Relaxed structures: Zr2TiVN4

In Zr2TiVN4, one V atom in 4 was replaced by Cr, Fe or Ni. All runs used one cell of 32 atoms, in which the atoms and the lattice relaxed.

Zr2TiVN4 (R3m), relaxed in SG4 (VASP):
{"group": "R3m", "cell": {"a": 3.088, "c": 29.959}, "sites": [["N", "3a", 0, 0, 0.1325], ["N", "3a", 0, 0, 0.3762], ["N", "3a", 0, 0, 0.618], ["N", "3a", 0, 0, 0.8738], ["Ti", "3a", 0, 0, 0.2451], ["V", "3a", 0, 0, 0.5027], ["Zr", "3a", 0, 0, 0.7545], ["Zr", "3a", 0, 0, 0.9972]]}

Zr2TiVN4 (R3m), relaxed in HSE06 (our DFT code):
{"group": "R3m", "cell": {"a": 3.095, "c": 29.974}, "sites": [["N", "3a", 0, 0, 0.1255], ["N", "3a", 0, 0, 0.3821], ["N", "3a", 0, 0, 0.6234], ["N", "3a", 0, 0, 0.8682], ["Ti", "3a", 0, 0, 0.7557], ["V", "3a", 0, 0, 0.4971], ["Zr", "3a", 0, 0, 0.0026], ["Zr", "3a", 0, 0, 0.2452]]}

Cr substituting for V in Zr2TiVN4 (R3m), 1 in 4, spin-polarized, relaxed in r2SCAN (our DFT code) (doubtful: the cells may be in different spin or electronic states, so their differences needn't come from the stated change):
{"group": "R3m", "cell": {"a": 6.276, "c": 30.116}, "sites": [["Cr", "3a", 0, 0, 0.0032], ["N", "3a", 0, 0, 0.119], ["N", "3a", 0, 0, 0.3746], ["N", "3a", 0, 0, 0.6307], ["N", "3a", 0, 0, 0.8759], ["N", "9b", 0.0013, 0.5006, 0.876], ["N", "9b", 0.0051, 0.5026, 0.6309], ["N", "9b", 0.1671, 0.3341, 0.4519], ["N", "9b", 0.1699, 0.3398, 0.7076], ["Ti", "3a", 0, 0, 0.7456], ["Ti", "9b", 0.1671, 0.3341, 0.079], ["V", "9b", 0.1674, 0.3348, 0.3365], ["Zr", "3a", 0, 0, 0.2545], ["Zr", "3a", 0, 0, 0.4972], ["Zr", "9b", 0, 0.5, 0.4972], ["Zr", "9b", 0.0007, 0.5003, 0.2539]]}

Cr substituting for V in Zr2TiVN4 (R3m), 1 in 4, spin-polarized, relaxed in PBEsol (our DFT code):
{"group": "R3m", "cell": {"a": 6.192, "c": 29.871}, "sites": [["Cr", "3a", 0, 0, 0.4995], ["N", "3a", 0, 0, 0.1275], ["N", "3a", 0, 0, 0.3816], ["N", "3a", 0, 0, 0.6236], ["N", "3a", 0, 0, 0.869], ["N", "9b", 0.0062, 0.5031, 0.1266], ["N", "9b", 0.1674, 0.3347, 0.2002], ["N", "9b", 0.1679, 0.3358, 0.7156], ["N", "9b", 0.1679, 0.3359, 0.957], ["Ti", "3a", 0, 0, 0.7547], ["Ti", "9b", 0.0015, 0.5007, 0.7551], ["V", "9b", 0.0219, 0.5109, 0.4958], ["Zr", "3a", 0, 0, 0.0024], ["Zr", "3a", 0, 0, 0.2444], ["Zr", "9b", 0.0006, 0.5003, 0.2459], ["Zr", "9b", 0.1674, 0.3347, 0.3361]]}

Fe substituting for V in Zr2TiVN4 (R3m), 1 in 4, spin-polarized, relaxed in r2SCAN (our DFT code) (doubtful: the cells may be in different spin or electronic states, so their differences needn't come from the stated change):
{"group": "R3m", "cell": {"a": 6.3, "c": 30.078}, "sites": [["Fe", "3a", 0, 0, 0.9937], ["N", "3a", 0, 0, 0.1242], ["N", "3a", 0, 0, 0.3697], ["N", "3a", 0, 0, 0.6252], ["N", "3a", 0, 0, 0.8811], ["N", "9b", 0.0017, 0.5009, 0.1242], ["N", "9b", 0.0045, 0.5023, 0.3707], ["N", "9b", 0.1668, 0.3337, 0.2139], ["N", "9b", 0.1704, 0.3408, 0.9579], ["Ti", "3a", 0, 0, 0.2558], ["Ti", "9b", 0.1681, 0.3362, 0.5886], ["V", "9b", 0.1671, 0.3342, 0.3302], ["Zr", "3a", 0, 0, 0.5028], ["Zr", "3a", 0, 0, 0.7462], ["Zr", "9b", 0.0005, 0.5003, 0.5027], ["Zr", "9b", 0.0012, 0.5006, 0.7455]]}

Fe substituting for V in Zr2TiVN4 (R3m), 1 in 4, spin-polarized, relaxed in PBEsol (our DFT code):
{"group": "R3m", "cell": {"a": 6.201, "c": 29.902}, "sites": [["Fe", "3a", 0, 0, 0.4936], ["N", "3a", 0, 0, 0.1246], ["N", "3a", 0, 0, 0.3825], ["N", "3a", 0, 0, 0.6238], ["N", "3a", 0, 0, 0.8669], ["N", "9b", 0.0008, 0.5004, 0.3817], ["N", "9b", 0.0044, 0.5022, 0.6239], ["N", "9b", 0.0052, 0.5026, 0.8687], ["N", "9b", 0.1708, 0.3417, 0.4597], ["Ti", "3a", 0, 0, 0.7554], ["Ti", "9b", 0.1687, 0.3374, 0.0883], ["V", "9b", 0.1778, 0.3555, 0.8312], ["Zr", "3a", 0, 0, 0.0029], ["Zr", "3a", 0, 0, 0.2475], ["Zr", "9b", 0.0008, 0.5004, 0.2448], ["Zr", "9b", 0.0013, 0.5006, 0.0027]]}

Ni substituting for V in Zr2TiVN4 (R3m), 1 in 4, relaxed in r2SCAN (our DFT code):
{"group": "R3m", "cell": {"a": 6.259, "c": 30.192}, "sites": [["N", "3a", 0, 0, 0.1257], ["N", "3a", 0, 0, 0.3811], ["N", "3a", 0, 0, 0.6238], ["N", "3a", 0, 0, 0.8691], ["N", "9b", 0.0003, 0.5002, 0.6234], ["N", "9b", 0.0143, 0.5071, 0.8683], ["N", "9b", 0.1688, 0.3375, 0.714], ["N", "9b", 0.1717, 0.3434, 0.4571], ["Ni", "3a", 0, 0, 0.518], ["Ti", "3a", 0, 0, 0.7512], ["Ti", "9b", 0.1693, 0.3387, 0.0893], ["V", "9b", 0.0242, 0.5121, 0.4946], ["Zr", "3a", 0, 0, 0.0034], ["Zr", "3a", 0, 0, 0.2441], ["Zr", "9b", 0.0011, 0.5005, 0.2455], ["Zr", "9b", 0.1673, 0.3347, 0.3355]]}

Ni substituting for V in Zr2TiVN4 (R3m), 1 in 4, relaxed in PBEsol (our DFT code):
{"group": "R3m", "cell": {"a": 6.207, "c": 29.973}, "sites": [["N", "3a", 0, 0, 0.1186], ["N", "3a", 0, 0, 0.3738], ["N", "3a", 0, 0, 0.6312], ["N", "3a", 0, 0, 0.8763], ["N", "9b", 0.0037, 0.5018, 0.1189], ["N", "9b", 0.0089, 0.5044, 0.3758], ["N", "9b", 0.1669, 0.3339, 0.2099], ["N", "9b", 0.1735, 0.347, 0.966], ["Ni", "3a", 0, 0, 0.9838], ["Ti", "3a", 0, 0, 0.7484], ["Ti", "9b", 0.0053, 0.5026, 0.7443], ["V", "9b", 0.1774, 0.3547, 0.3381], ["Zr", "3a", 0, 0, 0.2551], ["Zr", "3a", 0, 0, 0.4968], ["Zr", "9b", 0.0008, 0.5004, 0.4977], ["Zr", "9b", 0.1667, 0.3334, 0.5879]]}

Ni substituting for V in Zr2TiVN4 (R3m), 1 in 4, relaxed in SG4 (VASP):
{"group": "R3m", "cell": {"a": 6.206, "c": 29.933}, "sites": [["N", "3a", 0, 0, 0.1311], ["N", "3a", 0, 0, 0.3764], ["N", "3a", 0, 0, 0.6187], ["N", "3a", 0, 0, 0.8737], ["N", "9b", 0.0037, 0.5019, 0.6189], ["N", "9b", 0.0082, 0.5041, 0.8757], ["N", "9b", 0.167, 0.3339, 0.7099], ["N", "9b", 0.1735, 0.347, 0.466], ["Ni", "3a", 0, 0, 0.4846], ["Ti", "3a", 0, 0, 0.2483], ["Ti", "9b", 0.0049, 0.5025, 0.2444], ["V", "9b", 0.177, 0.354, 0.838], ["Zr", "3a", 0, 0, 0.755], ["Zr", "3a", 0, 0, 0.9968], ["Zr", "9b", 0.0009, 0.5005, 0.9977], ["Zr", "9b", 0.1668, 0.3336, 0.0879]]}
